Relaxed structures: V3Cr

Films of V3Cr with (110) faces were cut to different thicknesses. Each has the bulk's composition, and bare surfaces. The in-plane lattice was held at the bulk's, and all atoms relaxed.

The (110) surface of V3Cr (P4/mmm), 4.1 Å film, relaxed in r2SCAN:
8
Lattice="5.9351 0 0 0 4.1394 0 0 0 15.0577" pbc="T T F"
V 1.541 0 6.598
V 4.394 0 6.598
V 0 2.07 6.569
Cr 2.968 2.07 6.654
Cr 2.968 0 8.403
V 0 0 8.489
V 1.541 2.07 8.46
V 4.394 2.07 8.46

The (110) surface of V3Cr (P4/mmm), 4.1 Å film, relaxed in PBEsol:
8
Lattice="5.8696 0 0 0 4.1154 0 0 0 15.0577" pbc="T T F"
V 1.516 0 6.6
V 4.354 0 6.6
V 0 2.058 6.571
Cr 2.935 2.058 6.658
Cr 2.935 0 8.399
V 0 0 8.487
V 1.516 2.058 8.458
V 4.354 2.058 8.458

The (110) surface of V3Cr (P4/mmm), 6.2 Å film, relaxed in r2SCAN:
12
Lattice="5.9351 0 0 0 4.1394 0 0 0 17.1155" pbc="T T F"
V 1.552 0 6.54
V 4.383 0 6.54
V 0 2.07 6.5
Cr 2.968 2.07 6.59
V 0 0 8.558
Cr 2.968 0 8.558
V 1.512 2.07 8.558
V 4.423 2.07 8.558
Cr 2.968 2.07 10.525
V 1.552 0 10.575
V 4.383 0 10.575
V 0 2.07 10.615

The (110) surface of V3Cr (P4/mmm), 6.2 Å film, relaxed in PBEsol:
12
Lattice="5.8696 0 0 0 4.1154 0 0 0 17.1155" pbc="T T F"
V 1.525 0 6.545
V 4.345 0 6.545
V 0 2.058 6.513
Cr 2.935 2.058 6.603
V 0 0 8.558
Cr 2.935 0 8.558
V 1.49 2.058 8.558
V 4.379 2.058 8.558
Cr 2.935 2.058 10.513
V 1.525 0 10.571
V 4.345 0 10.571
V 0 2.058 10.603

The (110) surface of V3Cr (P4/mmm), 8.2 Å film, relaxed in r2SCAN:
16
Lattice="5.9351 0 0 0 4.1394 0 0 0 19.1732" pbc="T T F"
V 1.571 0 6.591
V 4.364 0 6.591
V 0 2.07 6.59
Cr 2.968 2.07 6.618
V 0 0 8.524
Cr 2.968 0 8.538
V 1.525 2.07 8.546
V 4.41 2.07 8.546
V 1.525 0 10.628
V 4.41 0 10.628
V 0 2.07 10.649
Cr 2.968 2.07 10.635
V 0 0 12.583
Cr 2.968 0 12.555
V 1.571 2.07 12.582
V 4.364 2.07 12.582

The (110) surface of V3Cr (P4/mmm), 8.2 Å film, relaxed in PBEsol:
16
Lattice="5.8696 0 0 0 4.1154 0 0 0 19.1732" pbc="T T F"
V 1.542 0 6.593
V 4.328 0 6.593
V 0 2.058 6.586
Cr 2.935 2.058 6.639
V 0 0 8.531
Cr 2.935 0 8.545
V 1.499 2.058 8.554
V 4.371 2.058 8.554
V 1.499 0 10.619
V 4.371 0 10.619
V 0 2.058 10.642
Cr 2.935 2.058 10.629
Cr 2.935 0 12.534
V 0 0 12.587
V 1.542 2.058 12.58
V 4.328 2.058 12.58
